Computed properties of Hf3SeS5 (P31m)

This crystal was modelled from HfSe2 (P-3m1) by replacing 83.3% of the Se by S in an ordered pattern.

PBE+D3(BJ): plane-wave DFT (our DFT code), gave the structure
HSE06: hybrid DFT (our DFT code), at the PBE+D3(BJ) geometry
PET-OMat-S+D3(BJ): machine-learned potential, relaxed for itself

Computing times, on virtual CPUs of a shared Intel Xeon (Granite Rapids) server
Method | k-points | One run
PBE+D3(BJ) (our DFT code) | 5×5×5 | 64 s on 1 CPU
MS2 (VASP) | 5×5×5 | not given
HSE06 (our DFT code) | 3×3×3 | 4.3 min on 1 CPU
PET-OMat-S+D3(BJ) | n/a | under 1 s on 1 CPU
One run is the wall time to compute the 9-atom cell from scratch, at fixed geometry with those k-points, plus any analysis of its bands, orbitals and charges, which differs between methods.

The HSE06 k-mesh misses a band edge, which was reached by a step of 0.53 eV along the PBE+D3(BJ) bands. The formation energy's elemental references include the S8 molecule. A static permittivity above about 25 can be sensitive to the pseudopotential for Hf. Programs then differ by 10 to 40%, and two that agree can share an error.

The crystal is trigonal (P31m). Its primitive cell in extended XYZ format, in Å:
9
Lattice="0 0 5.8457 0 6.2761 0 -5.4352 -3.138 0" pbc="T T T"
S -3.613 -2.086 4.38
S -1.812 1.034 4.38
S -0.01 4.19 4.38
S 0 2.092 1.433
S -3.623 2.092 1.433
Se -1.812 -1.046 1.607
Hf -5.418 -3.128 5.821
Hf -3.64 0.01 5.821
Hf -1.812 3.119 5.821

Method | Band gap (eV) | Formation energy (eV/atom) | Volume per atom (Å³) | Mean static permittivity
PBE+D3(BJ) | 0.74 | −1.632 | 22.16 | 31.8
HSE06 | 1.53 | n/a | n/a | n/a
PET-OMat-S+D3(BJ) | n/a | −1.645 | 22.10 | n/a

In PBE+D3(BJ) the gap is indirect; the valence edge is mainly S p and Se p; the conduction edge is mainly Hf d.

The measured band gap is 1.729 eV at 300 K (Lin et al., 2022; on samples of about this composition whose sites are disordered), while HSE06 gives 1.53 eV.

At 0 K, PBE+D3(BJ) finds no imaginary vibration at the zone centre.